Relaxed structures: Ga4AlN5

The amount of B in Ga4AlN5 was varied, by putting it in place of one Ga atom (site 2 of 2) in cells of 50, 20 and 10 atoms. In each cell the atoms and the lattice relaxed.

Ga4AlN5 (Imm2), relaxed in HSE06:
{"group": "Imm2", "cell": {"a": 3.162, "b": 15.812, "c": 4.469}, "sites": [["Al", "2b", 0, 0.5, 0.0001], ["Ga", "4d", 0, 0.0987, 0.0001], ["Ga", "4d", 0, 0.3008, 0.9999], ["N", "2a", 0, 0, 0.2639], ["N", "4d", 0, 0.1999, 0.2476], ["N", "4d", 0, 0.4028, 0.2454]]}

Ga4AlN5 (Imm2), relaxed in HISS:
{"group": "Imm2", "cell": {"a": 3.142, "b": 15.709, "c": 4.441}, "sites": [["Al", "2b", 0, 0.5, 0.0002], ["Ga", "4d", 0, 0.0988, 0.0001], ["Ga", "4d", 0, 0.3007, 0.9998], ["N", "2a", 0, 0, 0.2628], ["N", "4d", 0, 0.1999, 0.2477], ["N", "4d", 0, 0.4025, 0.2459]]}

B substituting for Ga (site 2 of 2) in Ga4AlN5 (Imm2), 5% B, relaxed in HSE06:
50
Lattice="6.2718 0.0004 -4.4358 3.1353 0.0009 8.8707 4.7027 -7.8378 2.217" pbc="T T T"
N 6.257 -0.031 -3.295
Ga 7.854 -3.12 -2.231
Al 4.711 -0.016 -2.215
N 7.841 -4.702 -1.127
N 4.734 -1.538 -1.094
N 7.841 -1.521 -1.135
Ga 9.368 -4.685 0.048
Ga 3.142 -1.533 0.006
Ga 6.315 -4.681 0.052
Ga 6.315 -1.583 0.052
N 6.269 -6.309 1.092
N 9.411 -6.318 1.085
N 3.183 -3.134 1.102
N 6.268 -0.003 1.173
N 6.494 -3.135 1.265
N 9.182 -3.134 1.257
Ga 4.69 -6.294 2.226
Ga 10.988 -6.29 2.208
Ga 7.841 -6.212 2.211
Ga 4.77 -3.121 2.233
B 7.836 -3.127 2.212
Al 7.84 -0.075 2.204
N 7.834 -1.753 3.146
N 7.831 -4.475 3.161
N 4.673 -4.694 3.343
N 10.981 -4.708 3.316
N 4.673 -1.528 3.331
N 7.835 -7.79 3.376
Al 6.265 -7.834 4.419
Al 9.392 -7.83 4.439
Ga 6.293 -4.67 4.389
Ga 9.372 -4.671 4.379
Ga 6.294 -1.59 4.388
Ga 9.374 -1.588 4.38
Ga 3.097 -1.578 4.484
N 12.539 -6.367 5.516
N 6.29 -6.286 5.493
N 9.387 -6.278 5.493
N 6.231 -3.132 5.549
N 9.4 -3.132 5.534
N 6.289 -0.025 5.575
Ga 10.965 -6.288 6.638
Ga 7.846 -6.273 6.66
Ga 4.633 -3.123 6.66
Ga 7.827 -3.122 6.666
N 4.708 -1.52 7.74
N 7.843 -7.834 7.821
N 7.868 -4.688 7.79
Al 9.419 -7.836 8.861
Ga 6.277 -4.734 8.879

B substituting for Ga (site 2 of 2) in Ga4AlN5 (Imm2), 12.5% B, relaxed in HSE06:
20
Lattice="3.1021 -0.0013 -4.3653 3.1049 0.001 4.3672 -1.5521 -7.7586 -2.1857" pbc="T T T"
N 1.544 -7.736 -5.443
N 3.098 -6.279 -3.338
N 0.008 -6.211 -3.328
N 3.299 -3.103 -3.119
Ga 1.552 -6.243 -2.195
Ga 1.548 -3.089 -2.177
B 4.657 -3.095 -2.144
N 4.653 -4.408 -1.19
N 4.652 -1.758 -1.207
N 1.553 -4.665 -1.112
N 1.554 -1.498 -1.121
Al 3.105 -7.743 -0.016
Ga 0.01 -4.613 0.007
Ga 3.092 -4.585 0.007
Ga 0.01 -1.589 0.004
Ga 3.093 -1.614 0.006
N 3.114 -0.04 1.123
N 2.902 -3.102 1.255
Ga 1.553 -6.127 2.171
Al 1.552 -0.091 2.163

B substituting for Ga (site 2 of 2) in Ga4AlN5 (Imm2), 12.5% B, relaxed in PBEsol:
20
Lattice="3.1048 -0.0015 -4.367 3.1073 0.0012 4.3688 -1.5533 -7.7666 -2.1867" pbc="T T T"
N 1.546 -7.743 -5.45
N 3.101 -6.284 -3.34
N 0.008 -6.214 -3.329
N 3.308 -3.107 -3.116
Ga 1.553 -6.248 -2.196
Ga 1.549 -3.094 -2.181
B 4.66 -3.098 -2.144
N 4.657 -4.409 -1.192
N 4.656 -1.766 -1.209
N 1.554 -4.67 -1.113
N 1.556 -1.502 -1.122
Al 3.108 -7.75 -0.019
Ga 0.009 -4.616 0.008
Ga 3.096 -4.587 0.007
Ga 0.008 -1.593 0.004
Ga 3.097 -1.619 0.006
N 3.116 -0.041 1.12
N 2.899 -3.105 1.26
Ga 1.554 -6.13 2.173
Al 1.554 -0.093 2.165

B substituting for Ga (site 2 of 2) in Ga4AlN5 (Imm2), 12.5% B, relaxed in r2SCAN:
20
Lattice="3.1044 -0.0015 -4.369 3.1072 0.0013 4.371 -1.5533 -7.7625 -2.188" pbc="T T T"
N 1.545 -7.741 -5.448
N 3.1 -6.283 -3.341
N 0.008 -6.215 -3.332
N 3.3 -3.105 -3.124
Ga 1.553 -6.245 -2.197
Ga 1.549 -3.092 -2.179
B 4.661 -3.096 -2.144
N 4.657 -4.412 -1.19
N 4.656 -1.755 -1.208
N 1.554 -4.668 -1.112
N 1.555 -1.499 -1.122
Al 3.107 -7.747 -0.019
Ga 0.01 -4.616 0.008
Ga 3.095 -4.588 0.008
Ga 0.009 -1.59 0.003
Ga 3.096 -1.615 0.006
N 3.116 -0.039 1.124
N 2.906 -3.103 1.255
Ga 1.554 -6.13 2.173
Al 1.554 -0.089 2.164

B substituting for Ga (site 2 of 2) in Ga4AlN5 (Imm2), 12.5% B, relaxed in HISS:
20
Lattice="3.0832 -0.0011 -4.3395 3.0858 0.0009 4.3414 -1.5427 -7.7114 -2.1724" pbc="T T T"
N 1.534 -7.689 -5.414
N 0.008 -6.17 -3.306
N 3.079 -6.236 -3.316
N 3.272 -3.085 -3.105
Ga 1.542 -6.203 -2.181
Ga 1.539 -3.071 -2.163
B 4.628 -3.077 -2.132
N 4.625 -4.388 -1.18
N 4.624 -1.744 -1.194
N 1.543 -4.636 -1.105
N 1.545 -1.492 -1.112
Al 3.086 -7.696 -0.015
Ga 0.01 -4.585 0.007
Ga 3.073 -4.559 0.006
Ga 0.01 -1.579 0.004
Ga 3.074 -1.604 0.006
N 3.095 -0.038 1.113
N 2.892 -3.083 1.243
Ga 1.544 -6.091 2.158
Al 1.543 -0.089 2.151

B substituting for Ga (site 2 of 2) in Ga4AlN5 (Imm2), 25% B, relaxed in HSE06:
10
Lattice="-3.0365 0 0 0 -0.0032 -4.3135 1.5182 -7.5904 -2.1623" pbc="T T T"
N -1.518 -4.325 -5.5
Ga 0 -4.447 -4.301
Ga 0 -1.626 -4.306
N 0 -6.112 -3.336
N 0 -0.01 -3.256
N 0 -3.037 -2.966
Ga -1.518 -6.002 -2.183
Al -1.518 -0.083 -2.193
B -1.518 -3.026 -2.049
N -1.518 -1.711 -1.204

B substituting for Ga (site 2 of 2) in Ga4AlN5 (Imm2), 25% B, relaxed in PBEsol:
10
Lattice="-3.0364 0 0 0 -0.0036 -4.3177 1.5182 -7.6032 -2.1651" pbc="T T T"
N -1.518 -4.33 -5.508
Ga 0 -4.453 -4.304
Ga 0 -1.631 -4.31
N 0 -6.121 -3.34
N 0 -0.011 -3.264
N 0 -3.042 -2.963
Ga -1.518 -6.01 -2.183
Al -1.518 -0.084 -2.193
B -1.518 -3.032 -2.055
N -1.518 -1.718 -1.208

B substituting for Ga (site 2 of 2) in Ga4AlN5 (Imm2), 25% B, relaxed in r2SCAN:
10
Lattice="-3.0422 0 0 0 -0.0037 -4.3189 1.5211 -7.595 -2.1659" pbc="T T T"
N -1.521 -4.33 -5.507
Ga 0 -4.451 -4.306
Ga 0 -1.627 -4.312
N 0 -6.118 -3.34
N 0 -0.01 -3.259
N 0 -3.039 -2.975
Ga -1.521 -6.006 -2.187
Al -1.521 -0.082 -2.198
B -1.521 -3.027 -2.048
N -1.521 -1.709 -1.207

B substituting for Ga (site 2 of 2) in Ga4AlN5 (Imm2), 25% B, relaxed in HISS:
10
Lattice="-3.0192 0 0 0 -0.0027 -4.2876 1.5096 -7.547 -2.1485" pbc="T T T"
N -1.51 -4.305 -5.464
Ga 0 -4.422 -4.276
Ga 0 -1.616 -4.28
N 0 -6.073 -3.313
N 0 -0.01 -3.239
N 0 -3.02 -2.954
Ga -1.51 -5.969 -2.17
Al -1.51 -0.08 -2.179
B -1.51 -3.009 -2.038
N -1.51 -1.699 -1.192
